Relaxed structures: C

In pure C, one C atom in 32 was replaced by F or Si. All runs used one cell of 32 atoms, in which the atoms and the lattice relaxed.

F substituting for C in C (Fd-3m), 1 in 32, spin-polarized, relaxed in PBEsol (ABINIT):
{"group": "R3m", "cell": {"a": 10.146, "c": 6.266}, "sites": [["C", "3a", 0, 0, 0.288], ["C", "9b", 0.0846, 0.1692, 0.6646], ["C", "9b", 0.0978, 0.1955, 0.8965], ["C", "9b", 0.1668, 0.3336, 0.3316], ["C", "9b", 0.1677, 0.0838, 0.3406], ["C", "9b", 0.1677, 0.3355, 0.5769], ["C", "9b", 0.1685, 0.0843, 0.5858], ["C", "18c", 0.0016, 0.2512, 0.9951], ["C", "18c", 0.0026, 0.2496, 0.2479], ["F", "3a", 0, 0, 0.0666]]}

Si substituting for C in C (Fd-3m), 1 in 32, relaxed in PBEsol (ABINIT):
{"group": "I-43m", "cell": {"a": 7.224}, "sites": [["C", "6b", 0, 0, 0.5], ["C", "8c", 0.1397, 0.1397, 0.8603], ["C", "24g", 0.0024, 0.2539, 0.7461], ["C", "24g", 0.1227, 0.1227, 0.3761], ["Si", "2a", 0, 0, 0]]}
